Computed properties of ScBiS3 (P-1)

This crystal was modelled from ScBiS3 (P21/m) by rearranging the Sc and Bi atoms into a pattern of space group P-1.

Method
We optimised the atoms and lattice with plane-wave r2SCAN in VASP, keeping the symmetry. We then ran the hybrid HSE06 (VASP) on the result.

Computing times, on virtual CPUs of a shared Intel Xeon server
Method | k-points | One run
r2SCAN (VASP) | 4×4×2 | not given
GLLB-SC (GPAW) | 4×4×2 | 25 min on 2 CPUs
MVS (VASP) | 4×4×2 | not given
SOGGA11-X (VASP) | 2×2×1 | not given
HSE06 (VASP) | 2×2×1 | not given
One run is the wall time to compute the 20-atom cell from scratch, at fixed geometry with those k-points, plus any analysis of its bands, orbitals and charges, which differs between methods.

The cell's proportions changed by 22% as it relaxed. Spin-orbit coupling is left out of the properties listed below, though the crystal holds Bi. The formation energy's elemental references include the S8 molecule.

Structure
{"space_group": "P-1 (No. 2)", "abc_angstrom": [7.723, 7.822, 10.31], "angles": [91.92, 108.77, 119.49], "sites": [["S", "2i", 0.333, 0.8138, 0.3428], ["S", "2i", 0.7827, 0.2666, 0.3289], ["S", "2i", 0.2665, 0.0282, 0.9965], ["S", "2i", 0.2897, 0.5115, 0.0198], ["S", "2i", 0.3328, 0.2607, 0.341], ["S", "2i", 0.1695, 0.2236, 0.6427], ["Sc", "2i", 0.7359, 0.0006, 0.4812], ["Bi", "2i", 0.2229, 0.4961, 0.4598], ["Bi", "2i", 0.003, 0.8576, 0.1356], ["Sc", "2i", 0.519, 0.3774, 0.1516]]}

Properties
Property | Method and value
Band gap (eV) | r2SCAN gives 1.84, HSE06 gives 2.31
Formation energy (eV/atom) | r2SCAN gives −1.240
Volume per atom (Å³) | r2SCAN gives 24.96
Harmonic-mean electron mass (m_e) | r2SCAN gives 1.070

In r2SCAN the gap is indirect; the valence edge is mainly S p; the conduction edge is mainly Sc d and Bi p. SOGGA11-X typically makes a semiconductor's gap 1.6 eV too wide. The hybrid SOGGA11-X in the program VASP disagrees on the band gap, giving 3.85 eV.

Stability
At 0 K, the machine-learned potential PET-OMat-S finds no imaginary vibration in a supercell of 80 atoms. In r2SCAN another ordering, of space group P21/m, lies 45 meV/atom lower.